Relaxed structures from a DFT study of interstitial Ni in AlN (P63mc)

They can include metastable forms and reference structures, such as a clean host or a free molecule. Learned potentials proposed many of the starting structures, and made any amorphous part.

A periodic cell (Al32N32Ni, charge +2, atomic moments summing to 1.8 μB), relaxed in r2SCAN:
65
Lattice="7.7677 2.6908 -4.9791 -1.5535 8.0724 -4.9791 7.7677 2.6908 4.9791" pbc="T T T"
Ni 6.215 10.762 -9.098
N 4.673 9.883 -8.082
N 7.746 9.88 -8.083
Al 3.101 8.961 -7.455
Al 6.208 8.906 -7.394
N 4.703 6.267 -5.556
N 7.767 6.399 -5.607
N 3.11 8.966 -5.558
N 9.303 8.98 -5.571
N 10.77 11.602 -5.607
N 6.198 8.993 -5.528
Al 7.769 4.682 -5.094
Al 12.258 12.459 -5.096
Al 3.159 7.164 -4.983
Al 9.338 7.203 -4.977
Al 10.86 9.838 -4.977
Al 4.662 4.485 -4.946
Al 6.204 7.209 -4.945
Al 4.645 9.878 -4.941
Al 7.763 9.869 -4.949
N 1.556 4.497 -3.092
N 4.644 4.495 -3.058
N 7.76 4.466 -3.103
N 10.873 4.492 -3.077
N 3.098 7.168 -3.093
N 9.326 7.154 -3.083
N 10.896 9.873 -3.083
N 13.975 9.865 -3.077
N 6.215 7.18 -3.046
N 12.435 7.172 -3.05
N 4.651 9.861 -3.032
N 7.782 9.859 -3.04
Al 3.096 3.595 -2.475
Al 1.561 6.275 -2.488
Al 4.65 6.286 -2.475
Al 7.772 6.288 -2.476
Al 10.887 6.275 -2.476
Al 3.079 8.948 -2.522
Al 9.361 8.947 -2.529
Al 6.218 8.976 -2.484
Al 12.438 8.961 -2.476
Al 6.149 3.626 -2.412
Al 9.373 3.626 -2.416
N 3.1 3.588 -0.579
N 10.907 6.249 -0.577
N 4.658 6.285 -0.578
N 7.772 6.278 -0.579
N 9.433 8.905 -0.639
N 1.523 0.875 -0.541
N 6.202 3.595 -0.545
N 9.293 3.591 -0.549
N 14.022 6.256 -0.536
N 6.218 9.008 -0.541
Al 7.945 9.765 -0.118
Al 3.112 1.803 0.017
Al 4.645 4.494 0.029
Al 7.75 4.494 0.038
Al 10.841 4.477 0.034
Al 9.357 7.136 -0.004
Al 6.209 7.168 0.017
N 7.768 4.496 1.947
N 10.872 4.482 1.933
Al 6.217 3.587 2.498
Al 9.318 3.582 2.496
Al 7.772 6.314 2.457

A periodic cell (Al32N32Ni, charge +4), relaxed in r2SCAN:
65
Lattice="7.7677 2.6908 -4.9791 -1.5535 8.0724 -4.9791 7.7677 2.6908 4.9791" pbc="T T T"
N 4.748 9.925 -8.136
N 7.671 9.922 -8.136
Al 6.207 8.895 -7.378
N 7.765 6.423 -5.605
N 3.113 8.969 -5.569
N 9.285 8.99 -5.588
N 10.747 11.59 -5.605
N 4.721 6.256 -5.547
N 6.19 9.001 -5.525
Al 7.769 4.731 -5.116
Al 12.216 12.433 -5.117
Al 3.177 7.156 -4.987
Al 9.337 7.215 -4.98
Al 10.849 9.833 -4.98
Al 4.649 4.492 -4.913
Al 6.203 7.221 -4.942
Al 4.644 9.884 -4.93
Al 7.755 9.874 -4.944
Ni 7.767 2.691 -4.238
N 7.761 4.38 -3.157
N 1.549 4.501 -3.101
N 10.871 4.487 -3.071
N 9.333 7.145 -3.087
N 3.091 7.172 -3.101
N 10.908 9.871 -3.087
N 13.978 9.869 -3.071
N 4.644 4.495 -3.04
N 6.214 7.186 -3.033
N 12.446 7.166 -3.031
N 4.647 9.857 -3.017
N 7.789 9.855 -3.029
Al 0.004 3.633 -2.518
Al 3.091 3.599 -2.465
Al 1.586 6.26 -2.494
Al 4.644 6.288 -2.466
Al 7.775 6.324 -2.475
Al 10.898 6.27 -2.467
Al 3.07 8.944 -2.518
Al 9.372 8.94 -2.53
Al 6.219 8.99 -2.505
Al 12.448 8.954 -2.467
Al 10.839 11.631 -2.475
Al 6.135 3.633 -2.389
Al 9.383 3.631 -2.399
N 3.091 3.589 -0.573
N 10.925 6.238 -0.568
N 4.653 6.294 -0.574
N 7.771 6.274 -0.589
N 9.456 8.892 -0.646
N 1.48 0.85 -0.506
N 6.198 3.597 -0.537
N 9.282 3.593 -0.546
N 14.07 6.228 -0.494
N 6.217 9.058 -0.506
Al 7.989 9.739 -0.139
Al 3.127 1.817 0.04
Al 4.643 4.496 0.039
Al 7.745 4.492 0.049
Al 10.829 4.473 0.037
Al 6.205 7.148 0.04
Al 9.373 7.125 -0.007
N 10.867 4.481 1.947
N 7.769 4.502 1.962
Al 6.229 3.58 2.476
Al 9.305 3.574 2.474

A periodic cell (Al32N32Ni), relaxed in r2SCAN:
65
Lattice="7.7677 2.6908 -4.9791 -1.5535 8.0724 -4.9791 7.7677 2.6908 4.9791" pbc="T T T"
Ni 6.223 10.753 -8.44
N 4.57 9.828 -8.043
N 7.862 9.818 -8.042
Al 6.217 8.85 -7.394
N 4.66 6.282 -5.572
N 7.77 6.29 -5.593
N 3.102 8.963 -5.56
N 9.337 8.961 -5.564
N 10.866 11.654 -5.592
N 6.216 8.949 -5.53
Al 7.766 4.502 -5.02
Al 3.107 7.173 -4.978
Al 6.216 7.152 -4.964
Al 9.32 7.172 -4.981
Al 4.654 9.863 -4.986
Al 7.781 9.859 -4.988
Al 10.878 9.871 -4.981
Al 12.413 12.552 -5.021
N 1.561 4.471 -3.084
N 4.621 4.509 -3.089
N 10.91 4.513 -3.092
N 7.76 4.579 -3.063
N 3.124 7.177 -3.084
N 6.213 7.18 -3.08
N 9.322 7.185 -3.085
N 12.412 7.185 -3.081
N 13.976 9.823 -3.092
N 4.662 9.872 -3.092
N 7.771 9.864 -3.092
N 10.867 9.861 -3.084
Al 3.097 3.578 -2.489
Al 1.596 6.256 -2.482
Al 4.665 6.293 -2.489
Al 7.771 6.314 -2.477
Al 10.872 6.294 -2.489
Al 3.121 8.968 -2.507
Al 6.215 8.973 -2.519
Al 9.322 8.969 -2.504
Al 12.414 8.964 -2.489
Al 10.843 11.64 -2.477
Al 6.113 3.645 -2.42
Al 9.426 3.643 -2.418
N 1.574 0.909 -0.632
N 3.107 3.589 -0.592
N 6.194 3.599 -0.552
N 9.34 3.596 -0.553
N 4.66 6.279 -0.592
N 7.771 6.287 -0.58
N 10.871 6.278 -0.592
N 13.956 6.295 -0.632
N 6.215 8.948 -0.633
N 9.338 8.961 -0.61
Al 3.105 1.797 -0.011
Al 4.638 4.498 0.016
Al 7.768 4.493 -0.008
Al 10.895 4.495 0.015
Al 6.212 7.176 -0.012
Al 9.324 7.178 0
Al 12.422 7.18 -0.012
Al 7.788 9.855 -0.041
N 7.763 4.481 1.887
N 10.869 4.484 1.899
Al 6.203 3.595 2.461
Al 9.317 3.586 2.461
Al 7.777 6.267 2.471

A periodic cell (Al32N32Ni, charge -2), relaxed in r2SCAN:
65
Lattice="7.7677 2.6908 -4.9791 -1.5535 8.0724 -4.9791 7.7677 2.6908 4.9791" pbc="T T T"
Ni 6.236 10.752 -8.448
N 4.568 9.8 -7.842
N 7.883 9.803 -7.812
Al 3.056 8.945 -7.421
Al 6.224 8.877 -7.373
N 7.773 6.204 -5.567
N 4.616 6.297 -5.577
N 10.942 11.693 -5.565
N 3.076 8.948 -5.528
N 6.229 8.911 -5.504
N 9.392 8.928 -5.519
Al 7.764 4.282 -5.002
Al 6.222 7.101 -4.986
Al 9.309 7.135 -4.965
Al 3.057 7.177 -4.956
Al 4.649 9.847 -5.042
Al 7.809 9.842 -5.043
Al 10.904 9.897 -4.965
Al 12.603 12.661 -5.001
N 4.655 9.872 -3.151
N 1.565 4.465 -3.061
N 4.639 4.497 -3.096
N 10.903 4.509 -3.077
N 6.213 7.14 -3.127
N 3.131 7.175 -3.061
N 9.312 7.197 -3.069
N 12.37 7.209 -3.124
N 13.975 9.831 -3.077
N 7.775 9.863 -3.147
N 10.851 9.865 -3.068
N 7.78 4.599 -2.86
Al 6.21 8.951 -2.615
Al 3.109 3.568 -2.494
Al 4.68 6.286 -2.495
Al 10.859 6.301 -2.489
Al 3.146 8.982 -2.487
Al 9.291 8.987 -2.476
Al 12.401 8.972 -2.49
Al 6.152 3.626 -2.414
Al 9.408 3.626 -2.392
Al 1.619 6.241 -2.429
Al 7.764 6.336 -2.443
N 1.664 0.97 -0.791
N 13.849 6.355 -0.785
N 6.206 8.838 -0.792
N 3.113 3.589 -0.599
N 4.662 6.274 -0.6
N 7.771 6.317 -0.55
N 10.838 6.308 -0.596
N 9.256 9.007 -0.565
N 6.183 3.605 -0.538
N 9.379 3.604 -0.523
Al 7.778 4.506 -0.064
Al 3.1 1.796 -0.015
Al 4.629 4.504 -0.002
Al 10.943 4.515 -0.006
Al 6.209 7.181 -0.016
Al 9.295 7.218 0.022
Al 12.405 7.19 -0.038
Al 7.595 9.967 -0.038
N 7.76 4.487 1.827
N 10.906 4.505 1.852
Al 6.18 3.608 2.37
Al 9.335 3.602 2.364
Al 7.775 6.239 2.491

A periodic cell (Al32N32Ni, charge -1, atomic moments summing to 0.5 μB), relaxed in r2SCAN:
65
Lattice="7.7677 2.6908 -4.9791 -1.5535 8.0724 -4.9791 7.7677 2.6908 4.9791" pbc="T T T"
Ni 6.224 10.758 -8.42
N 4.561 9.808 -7.978
N 7.88 9.803 -7.975
Al 6.222 8.871 -7.388
N 7.77 6.24 -5.577
N 4.636 6.293 -5.574
N 3.097 8.96 -5.551
N 10.91 11.678 -5.577
N 6.225 8.932 -5.523
N 9.357 8.949 -5.55
Al 7.766 4.382 -4.996
Al 6.22 7.127 -4.975
Al 3.079 7.177 -4.97
Al 9.311 7.154 -4.975
Al 4.656 9.855 -5.004
Al 7.793 9.852 -5.002
Al 10.889 9.886 -4.975
Al 12.517 12.611 -4.996
N 1.561 4.466 -3.074
N 4.634 4.501 -3.091
N 10.904 4.508 -3.082
N 3.128 7.179 -3.074
N 6.21 7.162 -3.104
N 9.319 7.193 -3.077
N 12.394 7.196 -3.103
N 13.976 9.83 -3.082
N 4.662 9.873 -3.117
N 7.771 9.865 -3.113
N 10.859 9.86 -3.077
N 7.769 4.601 -3
Al 6.213 8.96 -2.555
Al 3.103 3.575 -2.492
Al 1.607 6.248 -2.463
Al 4.67 6.289 -2.492
Al 7.767 6.327 -2.466
Al 10.867 6.298 -2.49
Al 3.135 8.977 -2.492
Al 9.307 8.978 -2.486
Al 12.408 8.967 -2.49
Al 10.833 11.637 -2.466
Al 6.137 3.633 -2.416
Al 9.41 3.631 -2.409
N 1.631 0.943 -0.707
N 13.894 6.33 -0.706
N 6.213 8.88 -0.707
N 3.11 3.592 -0.596
N 4.658 6.274 -0.596
N 7.771 6.293 -0.572
N 10.851 6.293 -0.595
N 9.29 8.987 -0.587
N 6.192 3.601 -0.547
N 9.359 3.598 -0.544
Al 3.11 1.8 -0.012
Al 4.634 4.5 0.007
Al 7.775 4.495 -0.024
Al 10.92 4.504 0.004
Al 6.21 7.17 -0.013
Al 9.306 7.199 0.009
Al 12.408 7.188 -0.025
Al 7.683 9.916 -0.017
N 7.763 4.482 1.863
N 10.885 4.496 1.875
Al 6.191 3.601 2.424
Al 9.329 3.594 2.424
Al 7.775 6.252 2.487

A periodic cell (Al32N32Ni, charge +1, atomic moments summing to 0.9 μB), relaxed in r2SCAN:
65
Lattice="7.7677 2.6908 -4.9791 -1.5535 8.0724 -4.9791 7.7677 2.6908 4.9791" pbc="T T T"
Ni 6.247 10.722 -8.655
N 7.846 9.831 -8.064
N 4.609 9.865 -8.06
Al 6.217 8.865 -7.373
N 4.674 6.285 -5.567
N 7.766 6.315 -5.589
N 3.107 8.97 -5.562
N 9.327 8.966 -5.56
N 10.833 11.64 -5.596
N 6.214 8.968 -5.521
Al 7.746 4.541 -5.071
Al 12.348 12.551 -5.073
Al 3.127 7.174 -4.983
Al 6.213 7.169 -4.953
Al 9.325 7.175 -4.98
Al 4.65 9.868 -4.962
Al 7.78 9.86 -4.96
Al 10.876 9.864 -4.98
N 1.554 4.481 -3.087
N 4.628 4.506 -3.081
N 7.751 4.505 -3.077
N 10.895 4.503 -3.086
N 3.117 7.177 -3.088
N 6.216 7.179 -3.062
N 9.318 7.161 -3.086
N 12.412 7.186 -3.081
N 13.978 9.842 -3.081
N 4.661 9.868 -3.066
N 7.778 9.861 -3.061
N 10.883 9.874 -3.085
Al 3.093 3.585 -2.487
Al 1.599 6.257 -2.478
Al 4.659 6.294 -2.484
Al 7.767 6.293 -2.477
Al 10.878 6.287 -2.486
Al 3.108 8.962 -2.512
Al 6.217 8.975 -2.495
Al 9.343 8.954 -2.518
Al 12.423 8.964 -2.484
Al 10.849 11.652 -2.478
Al 6.114 3.641 -2.41
Al 9.415 3.635 -2.402
N 1.559 0.901 -0.599
N 3.105 3.591 -0.592
N 6.198 3.596 -0.55
N 4.661 6.285 -0.589
N 7.767 6.28 -0.583
N 10.876 6.267 -0.589
N 13.947 6.3 -0.629
N 9.381 8.936 -0.627
N 6.216 8.981 -0.576
N 9.32 3.589 -0.547
Al 7.865 9.826 -0.097
Al 3.107 1.804 -0.003
Al 4.636 4.502 0.015
Al 7.761 4.493 0.015
Al 10.876 4.491 0.022
Al 6.209 7.177 0.003
Al 9.332 7.161 -0.003
Al 12.412 7.186 -0.005
N 7.765 4.486 1.909
N 10.87 4.487 1.909
Al 6.197 3.599 2.461
Al 9.319 3.587 2.475
Al 7.775 6.281 2.472

A periodic cell (Al32N32Ni, charge +3, atomic moments summing to 0.9 μB), relaxed in r2SCAN:
65
Lattice="7.7677 2.6908 -4.9791 -1.5535 8.0724 -4.9791 7.7677 2.6908 4.9791" pbc="T T T"
N 4.754 9.928 -8.129
N 7.732 9.893 -8.1
Al 6.235 8.897 -7.391
N 4.708 6.264 -5.554
N 7.765 6.411 -5.608
N 3.112 8.974 -5.572
N 9.298 8.984 -5.571
N 10.766 11.602 -5.599
N 6.194 8.997 -5.533
Al 7.737 4.719 -5.082
Al 12.254 12.451 -5.133
Al 3.168 7.162 -4.984
Al 9.334 7.209 -4.974
Al 10.856 9.837 -4.979
Al 4.652 4.489 -4.935
Al 6.201 7.216 -4.947
Al 4.649 9.884 -4.935
Al 7.76 9.871 -4.944
Ni 7.777 2.699 -4.206
N 1.556 4.498 -3.092
N 4.641 4.493 -3.052
N 7.766 4.458 -3.116
N 10.871 4.486 -3.066
N 3.095 7.171 -3.097
N 9.332 7.155 -3.082
N 10.908 9.882 -3.085
N 13.977 9.865 -3.079
N 6.214 7.179 -3.049
N 12.434 7.17 -3.046
N 4.648 9.859 -3.028
N 7.785 9.853 -3.033
Al 3.092 3.597 -2.467
Al 1.575 6.267 -2.482
Al 4.65 6.288 -2.473
Al 7.773 6.311 -2.469
Al 10.891 6.273 -2.467
Al 3.076 8.945 -2.515
Al 9.37 8.947 -2.526
Al 6.216 8.973 -2.497
Al 12.445 8.956 -2.473
Al 10.866 11.651 -2.484
Al 9.369 3.628 -2.407
Al 6.156 3.658 -2.406
N 3.088 3.578 -0.573
N 10.911 6.24 -0.567
N 4.65 6.283 -0.579
N 7.774 6.276 -0.578
N 9.443 8.901 -0.639
N 1.471 0.845 -0.494
N 6.197 3.597 -0.548
N 9.288 3.59 -0.546
N 14.031 6.251 -0.53
N 6.217 9.007 -0.545
Al 7.955 9.715 -0.107
Al 3.116 1.805 0.042
Al 4.64 4.491 0.033
Al 7.747 4.491 0.041
Al 10.833 4.471 0.039
Al 9.363 7.13 0
Al 6.205 7.151 0.021
N 7.765 4.498 1.953
N 10.866 4.475 1.952
Al 6.215 3.584 2.484
Al 9.296 3.568 2.488
Al 7.773 6.318 2.458

A periodic cell (Al32N32Ni, charge +3, atomic moments summing to 2.6 μB), relaxed in r2SCAN:
65
Lattice="7.7677 2.6908 -4.9791 -1.5535 8.0724 -4.9791 7.7677 2.6908 4.9791" pbc="T T T"
N 4.68 9.886 -8.076
N 7.738 9.884 -8.077
Al 6.208 8.893 -7.387
N 4.702 6.264 -5.552
N 7.767 6.394 -5.602
N 3.113 8.968 -5.559
N 9.301 8.981 -5.572
N 10.774 11.603 -5.602
N 6.2 8.99 -5.521
Al 7.772 4.667 -5.123
Al 12.271 12.463 -5.12
Al 3.157 7.167 -4.989
Al 9.337 7.203 -4.982
Al 10.858 9.839 -4.982
Al 4.66 4.485 -4.946
Al 6.203 7.204 -4.947
Al 4.646 9.875 -4.94
Al 7.764 9.868 -4.949
Ni 7.763 2.694 -4.056
N 1.553 4.498 -3.091
N 4.639 4.498 -3.053
N 7.761 4.458 -3.097
N 10.877 4.494 -3.076
N 3.096 7.17 -3.092
N 9.328 7.154 -3.082
N 10.897 9.872 -3.083
N 13.976 9.861 -3.076
N 6.214 7.178 -3.044
N 12.435 7.172 -3.045
N 4.652 9.861 -3.028
N 7.784 9.857 -3.036
Al 3.091 3.596 -2.478
Al 1.561 6.275 -2.495
Al 4.646 6.289 -2.477
Al 7.772 6.292 -2.483
Al 10.887 6.276 -2.479
Al 3.081 8.949 -2.525
Al 9.361 8.946 -2.531
Al 6.219 8.975 -2.494
Al 12.437 8.961 -2.479
Al 10.866 11.65 -2.482
Al 6.135 3.634 -2.402
Al 9.385 3.632 -2.408
N 3.1 3.588 -0.576
N 4.658 6.285 -0.576
N 7.772 6.274 -0.58
N 10.908 6.251 -0.573
N 9.428 8.908 -0.633
N 1.526 0.875 -0.544
N 6.203 3.595 -0.535
N 9.295 3.59 -0.542
N 14.023 6.254 -0.531
N 6.219 9.006 -0.543
Al 7.932 9.772 -0.139
Al 3.114 1.804 0.013
Al 4.641 4.497 0.028
Al 7.752 4.494 0.039
Al 10.845 4.48 0.031
Al 9.354 7.138 -0.01
Al 6.21 7.166 0.012
N 10.874 4.484 1.934
N 7.768 4.496 1.953
Al 6.217 3.586 2.49
Al 9.32 3.581 2.484
Al 7.772 6.312 2.453

A periodic cell (Al32N32Ni, charge +3, atomic moments summing to 0.9 μB), relaxed in r2SCAN:
65
Lattice="7.7677 2.6908 -4.9791 -1.5535 8.0724 -4.9791 7.7677 2.6908 4.9791" pbc="T T T"
N 7.764 9.868 -8.055
N 4.615 9.895 -8.043
Al 6.172 9.009 -7.477
Al 3.109 8.963 -7.41
N 7.872 6.216 -5.643
N 4.68 6.282 -5.586
N 6.221 8.949 -5.588
N 9.329 8.966 -5.566
N 3.125 8.956 -5.536
N 10.851 11.672 -5.52
Al 3.123 7.165 -4.957
Al 6.203 7.181 -4.992
Al 7.768 9.824 -5.01
Al 4.675 9.854 -4.959
Al 10.863 9.877 -4.964
Al 12.41 12.559 -4.963
Al 7.718 4.425 -4.899
Al 9.356 7.242 -4.899
N 4.78 4.55 -3.12
N 3.115 7.161 -3.062
N 6.251 7.153 -3.102
N 12.423 7.178 -3.072
N 7.769 9.733 -3.117
N 4.669 9.857 -3.064
N 10.824 9.885 -3.064
N 13.867 9.931 -3.128
N 1.554 4.423 -3.022
N 7.8 4.477 -3.04
N 10.887 4.475 -3.032
N 9.342 7.148 -3.04
Al 3.304 3.729 -2.586
Al 6.253 3.593 -2.457
Al 1.559 6.293 -2.465
Al 4.688 6.309 -2.489
Al 7.783 6.268 -2.457
Al 6.198 8.93 -2.491
Al 9.332 8.929 -2.457
Al 3.119 8.957 -2.455
Al 12.371 8.982 -2.495
Al 9.342 3.578 -2.448
Al 10.892 6.265 -2.45
Ni 1.57 2.684 -1.715
N 1.562 0.946 -0.636
N 3.093 3.566 -0.621
N 6.215 3.583 -0.559
N 4.642 6.276 -0.596
N 13.985 6.269 -0.588
N 6.207 8.99 -0.598
N 9.323 8.962 -0.553
N 9.318 3.571 -0.538
N 7.752 6.283 -0.546
N 10.886 6.286 -0.539
Al 4.682 4.5 0.016
Al 7.767 4.484 -0.011
Al 10.85 4.497 0
Al 6.172 7.201 -0.037
Al 9.318 7.163 -0.009
Al 12.462 7.195 -0.032
Al 7.766 9.841 0.011
Al 3.182 1.758 0.087
N 7.794 4.499 1.935
N 10.779 4.54 2.007
Al 7.576 6.369 2.332
Al 9.282 3.358 2.369
Al 6.199 3.568 2.509

A periodic cell (Al32N32Ni, charge +3, atomic moments summing to 2.6 μB), relaxed in r2SCAN:
65
Lattice="7.7677 2.6908 -4.9791 -1.5535 8.0724 -4.9791 7.7677 2.6908 4.9791" pbc="T T T"
N 7.765 9.866 -8.05
N 4.629 9.893 -8.044
Al 6.18 9.005 -7.481
Al 3.108 8.967 -7.44
N 4.672 6.279 -5.583
N 7.798 6.259 -5.588
N 6.217 8.955 -5.583
N 9.33 8.973 -5.567
N 3.131 8.953 -5.546
N 10.868 11.662 -5.536
Al 3.122 7.163 -4.971
Al 6.206 7.177 -4.987
Al 7.765 9.833 -5.017
Al 4.677 9.856 -4.97
Al 10.869 9.873 -4.971
Al 12.417 12.556 -4.97
Al 7.704 4.44 -4.901
Al 9.327 7.25 -4.902
N 4.765 4.54 -3.115
N 3.111 7.167 -3.068
N 6.235 7.161 -3.085
N 12.426 7.174 -3.072
N 7.77 9.745 -3.115
N 4.669 9.864 -3.068
N 10.834 9.878 -3.065
N 13.874 9.926 -3.125
N 1.551 4.443 -3.03
N 7.796 4.479 -3.033
N 10.888 4.475 -3.028
N 9.339 7.151 -3.034
Al 3.271 3.681 -2.628
Al 6.246 3.59 -2.459
Al 9.339 3.576 -2.453
Al 1.56 6.285 -2.479
Al 4.677 6.304 -2.495
Al 7.772 6.274 -2.462
Al 10.892 6.266 -2.453
Al 6.199 8.939 -2.495
Al 9.333 8.938 -2.46
Al 3.127 8.956 -2.465
Al 12.378 8.977 -2.502
Ni 1.558 2.685 -1.583
N 1.563 0.921 -0.608
N 3.089 3.563 -0.61
N 6.219 3.586 -0.554
N 4.64 6.27 -0.595
N 13.981 6.266 -0.588
N 6.21 8.988 -0.595
N 9.323 8.962 -0.555
N 9.321 3.575 -0.541
N 7.754 6.284 -0.549
N 10.884 6.281 -0.54
Al 4.672 4.492 0.006
Al 7.773 4.491 -0.001
Al 10.871 4.484 0
Al 6.176 7.196 -0.043
Al 9.317 7.165 -0.001
Al 12.454 7.191 -0.038
Al 7.765 9.85 0.005
Al 3.188 1.745 0.084
N 7.8 4.505 1.95
N 10.833 4.506 1.955
Al 9.32 3.396 2.352
Al 7.599 6.374 2.356
Al 6.21 3.575 2.5

A periodic cell (Al32N32Ni, charge +1, atomic moments summing to 1 μB), relaxed in r2SCAN:
65
Lattice="7.7677 2.6908 -4.9791 -1.5535 8.0724 -4.9791 7.7677 2.6908 4.9791" pbc="T T T"
N 4.644 9.829 -8.041
N 7.784 9.852 -7.999
Al 6.204 8.936 -7.445
Ni 9.231 10.679 -6.284
N 4.652 6.238 -5.555
N 7.744 6.242 -5.563
N 9.333 8.85 -5.551
N 6.183 8.923 -5.553
N 10.846 11.617 -5.554
N 3.093 8.928 -5.546
Al 7.72 4.455 -4.994
Al 3.099 7.131 -4.984
Al 6.192 7.134 -4.962
Al 9.304 7.094 -4.951
Al 4.644 9.837 -4.983
Al 12.408 12.525 -4.957
Al 7.679 9.789 -4.889
Al 10.924 9.768 -4.896
N 1.538 4.374 -3.106
N 4.63 4.449 -3.065
N 7.687 4.486 -3.102
N 10.859 4.48 -3.096
N 3.109 7.126 -3.088
N 9.298 7.136 -3.055
N 12.415 7.146 -3.07
N 6.189 7.157 -3.065
N 4.674 9.849 -3.085
N 13.972 9.839 -3.061
N 7.75 9.829 -3.034
N 10.866 9.819 -3.031
Al 9.222 3.654 -2.573
Al 1.579 6.115 -2.574
Al 3.144 8.967 -2.571
Al 3.099 3.54 -2.464
Al 6.175 3.553 -2.479
Al 4.656 6.239 -2.474
Al 7.728 6.264 -2.479
Al 10.866 6.258 -2.48
Al 6.195 8.934 -2.452
Al 9.305 8.924 -2.46
Al 12.433 8.927 -2.462
Al 10.867 11.617 -2.462
N 1.524 0.865 -0.559
N 3.094 3.544 -0.58
N 6.189 3.55 -0.585
N 9.249 3.614 -0.572
N 4.668 6.232 -0.574
N 7.736 6.249 -0.587
N 13.946 6.233 -0.583
N 10.861 6.262 -0.585
N 6.193 8.941 -0.555
N 9.299 8.931 -0.559
Al 3.09 1.759 -0.009
Al 4.644 4.439 0.013
Al 7.71 4.473 0.023
Al 6.204 7.146 0.023
Al 9.293 7.125 -0.019
Al 12.41 7.147 0.016
Al 7.753 9.839 0.02
Al 10.84 4.532 0.081
N 7.743 4.444 1.92
N 10.86 4.438 1.945
Al 6.192 3.556 2.502
Al 9.293 3.553 2.519
Al 7.742 6.23 2.503

A periodic cell (Al32N32Ni, charge -2), relaxed in r2SCAN:
65
Lattice="7.7677 2.6908 -4.9791 -1.5535 8.0724 -4.9791 7.7677 2.6908 4.9791" pbc="T T T"
N 7.816 9.877 -8.027
N 4.767 9.961 -7.899
Al 6.276 8.971 -7.472
N 3.113 8.969 -5.689
N 4.718 6.255 -5.607
N 7.814 6.255 -5.586
N 6.265 8.935 -5.607
N 9.304 8.944 -5.551
Al 3.104 7.144 -5.191
Al 4.689 9.889 -5.191
Al 7.796 4.49 -4.961
Al 6.255 7.155 -5.013
Al 9.333 7.152 -4.961
Al 4.665 4.508 -4.949
Al 0.032 7.172 -4.939
Al 7.751 9.855 -4.948
Al 10.777 9.793 -4.794
Al 12.445 12.68 -4.797
N 10.816 11.695 -4.68
N 3.047 7.053 -3.361
N 4.741 9.985 -3.362
N 6.318 7.119 -3.162
N 10.949 4.444 -3.094
N 1.548 4.498 -3.063
N 4.664 4.539 -3.057
N 7.83 4.486 -3.071
N 9.353 7.126 -3.071
N 7.724 9.841 -3.056
N 14.007 9.855 -3.053
N 12.446 7.132 -3.05
N 10.849 9.73 -2.918
Al 3.296 8.864 -2.767
Al 10.851 11.676 -2.711
Al 0.028 3.574 -2.481
Al 9.387 3.584 -2.471
Al 6.236 3.684 -2.469
Al 10.913 6.227 -2.473
Al 1.601 6.298 -2.504
Al 7.799 6.263 -2.485
Al 4.64 6.46 -2.482
Al 6.047 8.901 -2.481
Al 9.252 8.907 -2.468
Al 12.462 8.918 -2.492
Al 3.112 3.643 -2.441
Ni 4.377 8.236 -1.001
N 3.125 3.596 -0.551
N 9.328 3.59 -0.564
N 6.227 3.658 -0.623
N 7.785 6.272 -0.576
N 10.88 6.276 -0.566
N 13.998 6.31 -0.572
N 9.27 8.927 -0.622
N 1.559 0.88 -0.549
N 4.66 6.22 -0.479
N 6.268 9.003 -0.476
Al 3.145 1.775 -0.045
Al 4.68 4.463 0.038
Al 7.765 4.481 0.023
Al 6.24 7.163 0.047
Al 9.327 7.183 0.023
Al 10.819 4.521 0.147
N 7.757 4.487 1.916
N 10.735 4.568 2.042
Al 6.224 3.542 2.474
Al 9.278 3.56 2.54

A periodic cell (Al32N32Ni, charge +4), relaxed in r2SCAN:
65
Lattice="7.7677 2.6908 -4.9791 -1.5535 8.0724 -4.9791 7.7677 2.6908 4.9791" pbc="T T T"
N 7.767 9.868 -8.061
N 4.612 9.904 -8.038
Al 6.164 9.018 -7.478
Al 3.119 8.96 -7.407
N 7.865 6.22 -5.646
N 4.678 6.279 -5.592
N 6.22 8.951 -5.591
N 9.327 8.965 -5.563
N 3.126 8.955 -5.534
N 10.857 11.668 -5.521
Al 4.699 4.507 -5.01
Al 3.126 7.164 -4.957
Al 6.184 7.19 -4.986
Al 7.765 9.82 -5.009
Al 4.678 9.852 -4.956
Al 10.858 9.879 -4.958
Al 12.407 12.562 -4.958
Al 7.707 4.437 -4.891
Al 9.33 7.249 -4.891
N 4.789 4.551 -3.117
N 3.118 7.158 -3.064
N 6.252 7.152 -3.101
N 12.424 7.172 -3.083
N 7.772 9.718 -3.117
N 4.679 9.862 -3.064
N 10.816 9.886 -3.059
N 13.848 9.942 -3.135
N 1.551 4.395 -2.998
N 7.807 4.477 -3.037
N 10.892 4.473 -3.027
N 9.346 7.142 -3.037
Al 3.321 3.708 -2.627
Al 6.262 3.598 -2.455
Al 1.566 6.302 -2.452
Al 4.688 6.308 -2.492
Al 7.782 6.268 -2.456
Al 6.2 8.927 -2.492
Al 9.334 8.92 -2.455
Al 3.126 8.956 -2.453
Al 12.36 8.985 -2.499
Al 9.345 3.579 -2.443
Al 10.892 6.259 -2.443
Ni 1.556 2.687 -1.75
N 1.563 0.996 -0.668
N 3.024 3.527 -0.667
N 4.63 6.271 -0.6
N 13.986 6.272 -0.585
N 6.204 8.996 -0.6
N 6.221 3.588 -0.543
N 9.319 3.569 -0.53
N 7.748 6.288 -0.542
N 10.888 6.286 -0.53
N 9.322 8.96 -0.544
Al 4.697 4.511 0.013
Al 7.784 4.497 -0.017
Al 10.86 4.491 -0.015
Al 6.165 7.202 -0.041
Al 9.317 7.152 -0.017
Al 7.762 9.818 0.013
Al 3.189 1.744 0.099
N 7.841 4.529 1.98
N 10.788 4.533 1.992
Al 9.321 3.339 2.352
Al 7.547 6.403 2.354
Al 6.197 3.562 2.526
